Monoclinic CsRbSc2Se4 from first principles

This crystal was derived from CsRbY2Se4 (C2/m; itself made from RbYS2 by substitution) by replacing Y by Sc.

We optimised the atoms and lattice with plane-wave PBE in VASP, keeping the symmetry. We then ran the hybrid r2SCANh (VASP) on the result. For comparison we relaxed it with the machine-learned potential PET-MAD-S 1.6.

Computing times, on virtual CPUs of a shared server
Method | k-points | One run
PBE (VASP) | 6×3×6 | 2.5 min on 1 CPU
r2SCANh (VASP) | 3×2×3 | 2.4 min on 4 CPUs
PET-MAD-S 1.6 | n/a | under 1 s on 1 CPU
One run is the wall time to compute the 8-atom cell from scratch, at fixed geometry with those k-points, plus any analysis of its bands, orbitals and charges, which differs between methods.

The crystal is monoclinic (C2/m). Its primitive cell in extended XYZ format, in Å:
8
Lattice="0 4.0642 0 -1.06 0 6.9529 8.1962 -2.0321 0.0806" pbc="T T T"
Se 2.178 0 2.741
Se 5.434 0 0.867
Se 1.702 2.032 6.167
Se 4.958 2.032 4.292
Rb -0.53 2.032 3.476
Sc 3.814 2.032 1.782
Sc 3.322 0 5.252
Cs 0 0 0

Cs has 6 Se at 3.50 to 3.52 Å; Rb has 6 Se at 3.46 to 3.50 Å; Sc has 6 Se at 2.76 to 2.78 Å.

Band gap (eV): PBE gives 1.38, r2SCANh gives 2.39
Formation energy (eV/atom): PBE gives −1.574, PET-MAD-S 1.6 gives −1.855
Volume per atom (Å³): PBE gives 28.99, PET-MAD-S 1.6 gives 28.48
Bulk modulus (GPa): PBE gives 38, PET-MAD-S 1.6 gives 41
Harmonic-mean hole mass (m_e): PBE gives 0.40
Shear modulus (GPa): PBE gives 23, PET-MAD-S 1.6 gives 27
Debye temperature from elasticity (K): PBE gives 245, PET-MAD-S 1.6 gives 262
Highest TO phonon at Γ (cm⁻¹): PBE gives 257, PET-MAD-S 1.6 gives 278

In PBE the gap is indirect; the valence edge is mainly Se p; the conduction edge is mainly Sc d.

At 0 K, PBE finds no imaginary vibration at the zone centre.